Relaxed structures: HfW2

In HfW2, every W atom was replaced by Zn or Mo. Each began in the structure of HfW2, and the atoms and the lattice relaxed within its symmetry.

HfW2 (Fd-3m), relaxed in PW91 (VASP):
{"group": "Fd-3m", "origin": 2, "cell": {"a": 7.626}, "sites": [["Hf", "8b", 0.125, 0.125, 0.625], ["W", "16c", 0, 0, 0]]}

HfW2 (Fd-3m), relaxed in RPBE (SIESTA):
{"group": "Fd-3m", "origin": 2, "cell": {"a": 7.668}, "sites": [["Hf", "8b", 0.125, 0.125, 0.625], ["W", "16c", 0, 0, 0]]}

HfZn2 (Fd-3m), relaxed in PW91 (VASP):
{"group": "Fd-3m", "origin": 2, "cell": {"a": 7.347}, "sites": [["Hf", "8b", 0.125, 0.125, 0.625], ["Zn", "16c", 0, 0, 0]]}

HfMo2 (Fd-3m), relaxed in PW91 (VASP):
{"group": "Fd-3m", "origin": 2, "cell": {"a": 7.577}, "sites": [["Hf", "8b", 0.125, 0.125, 0.625], ["Mo", "16c", 0, 0, 0]]}

HfMo2 (Fd-3m), relaxed in RPBE (SIESTA):
{"group": "Fd-3m", "origin": 2, "cell": {"a": 7.623}, "sites": [["Hf", "8b", 0.125, 0.125, 0.625], ["Mo", "16c", 0, 0, 0]]}

HfZn2 (Fd-3m), held on the lattice of HfW2, relaxed in PBEsol (our DFT code):
{"group": "Fd-3m", "origin": 2, "cell": {"a": 7.542}, "sites": [["Hf", "8b", 0.125, 0.125, 0.625], ["Zn", "16c", 0, 0, 0]]}

HfZn2 (Fd-3m), held on the lattice of HfW2, relaxed in PW91 (VASP):
{"group": "Fd-3m", "origin": 2, "cell": {"a": 7.626}, "sites": [["Hf", "8b", 0.125, 0.125, 0.625], ["Zn", "16c", 0, 0, 0]]}

HfZn2 (Fd-3m), held on the lattice of HfW2, relaxed in r2SCAN (our DFT code):
{"group": "Fd-3m", "origin": 2, "cell": {"a": 7.586}, "sites": [["Hf", "8b", 0.125, 0.125, 0.625], ["Zn", "16c", 0, 0, 0]]}

HfZn2 (Fd-3m), held on the lattice of HfW2, relaxed in RPBE (SIESTA):
{"group": "Fd-3m", "origin": 2, "cell": {"a": 7.668}, "sites": [["Hf", "8b", 0.125, 0.125, 0.625], ["Zn", "16c", 0, 0, 0]]}
